Relaxed structures: NbO2

A uniaxial stress strained NbO2 along [001]. Positive strain is tensile. The atoms and the rest of the lattice relaxed, so that the only stress is the imposed one.

NbO2 (C2/m), -1.5% uniaxial strain along [001], relaxed in PBE:
{"group": "C2/m", "cell": {"a": 13.278, "b": 3.9, "c": 6.767, "beta": 110.57}, "sites": [["Nb", "4i", 0.0897, 0.5, 0.6574], ["Nb", "4i", 0.1944, 0.5, 0.2691], ["O", "4i", 0.0622, 0.5, 0.3294], ["O", "4i", 0.137, 0, 0.6709], ["O", "4i", 0.1411, 0.5, 0.9874], ["O", "4i", 0.2359, 0, 0.345]]}

NbO2 (C2/m), -3% uniaxial strain along [001], relaxed in PBE:
{"group": "C2/m", "cell": {"a": 13.284, "b": 3.91, "c": 6.664, "beta": 109.71}, "sites": [["Nb", "4i", 0.0896, 0.5, 0.6574], ["Nb", "4i", 0.1958, 0.5, 0.2719], ["O", "4i", 0.0611, 0.5, 0.3248], ["O", "4i", 0.1355, 0, 0.6686], ["O", "4i", 0.1437, 0.5, 0.9874], ["O", "4i", 0.2372, 0, 0.3456]]}

NbO2 (C2/m), -4.5% uniaxial strain along [001], relaxed in PBE:
{"group": "C2/m", "cell": {"a": 13.288, "b": 3.92, "c": 6.561, "beta": 108.74}, "sites": [["Nb", "4i", 0.0895, 0.5, 0.6574], ["Nb", "4i", 0.1972, 0.5, 0.2743], ["O", "4i", 0.0602, 0.5, 0.3204], ["O", "4i", 0.134, 0, 0.6664], ["O", "4i", 0.1462, 0.5, 0.9872], ["O", "4i", 0.2384, 0, 0.3452]]}

NbO2 (C2/m), -4.5% uniaxial strain along [001], other dimensions held, relaxed in PBE:
{"group": "C2/m", "cell": {"a": 13.191, "b": 3.889, "c": 6.561, "beta": 110.41}, "sites": [["Nb", "4i", 0.0915, 0.5, 0.6578], ["Nb", "4i", 0.1946, 0.5, 0.2756], ["O", "4i", 0.0567, 0.5, 0.3155], ["O", "4i", 0.1349, 0, 0.6622], ["O", "4i", 0.1466, 0.5, 0.986], ["O", "4i", 0.2364, 0, 0.3455]]}
